Relaxed structures: Pt2Si

Biaxial strain was applied to Pt2Si in the (0001) plane. Positive strain is tensile. The atoms and the rest of the lattice relaxed, so that the only stress is the imposed one.

Pt2Si (P-62m), -1.5% biaxial strain in the (0001) plane, relaxed in PBEsol:
{"group": "P31m", "cell": {"a": 6.39, "c": 3.634}, "sites": [["Pt", "3c", 0, 0.2721, 0.9999], ["Pt", "3c", 0, 0.6144, 0.4999], ["Si", "1a", 0, 0, 0.4999], ["Si", "2b", "1/3", "2/3", 0.0005]]}

Pt2Si (P-62m), -3% biaxial strain in the (0001) plane, relaxed in PBEsol:
{"group": "P31m", "cell": {"a": 6.292, "c": 3.72}, "sites": [["Pt", "3c", 0, 0.2692, 0.9967], ["Pt", "3c", 0, 0.6118, 0.4974], ["Si", "1a", 0, 0, 0.4976], ["Si", "2b", "1/3", "2/3", 0.01]]}

Pt2Si (P-62m), -3% biaxial strain in the (0001) plane, relaxed in r2SCAN+SOC:
{"group": "P31m", "cell": {"a": 6.276, "c": 3.808}, "sites": [["Pt", "3c", 0, 0.2721, 0.979], ["Pt", "3c", 0, 0.6152, 0.4838], ["Si", "1a", 0, 0, 0.4863], ["Si", "2b", "1/3", "2/3", 0.0627]]}

Pt2Si (P-62m), -4.5% biaxial strain in the (0001) plane, relaxed in PBEsol (doubtful):
{"group": "P31m", "cell": {"a": 6.195, "c": 3.827}, "sites": [["Pt", "3c", 0, 0.2679, 0.9824], ["Pt", "3c", 0, 0.6102, 0.4885], ["Si", "1a", 0, 0, 0.4877], ["Si", "2b", "1/3", "2/3", 0.0498]]}

Pt2Si (P-62m), -4.5% biaxial strain in the (0001) plane, relaxed in r2SCAN+SOC:
{"group": "P31m", "cell": {"a": 6.179, "c": 3.917}, "sites": [["Pt", "3c", 0, 0.2708, 0.972], ["Pt", "3c", 0, 0.6136, 0.4817], ["Si", "1a", 0, 0, 0.4828], ["Si", "2b", "1/3", "2/3", 0.078]]}

Pt2Si (P-62m), -4.5% biaxial strain in the (0001) plane, other dimensions held, relaxed in PBEsol:
{"group": "P-62m", "cell": {"a": 6.195, "c": 3.548}, "sites": [["Pt", "3f", 0, 0.2672, 0], ["Pt", "3g", 0, 0.6076, 0.5], ["Si", "1b", 0, 0, 0.5], ["Si", "2c", "1/3", "2/3", 0]]}

Pt2Si (P-62m), -4.5% biaxial strain in the (0001) plane, other dimensions held, relaxed in r2SCAN+SOC:
{"group": "P-62m", "cell": {"a": 6.179, "c": 3.611}, "sites": [["Pt", "3f", 0, 0.267, 0], ["Pt", "3g", 0, 0.6081, 0.5], ["Si", "1b", 0, 0, 0.5], ["Si", "2c", "1/3", "2/3", 0]]}
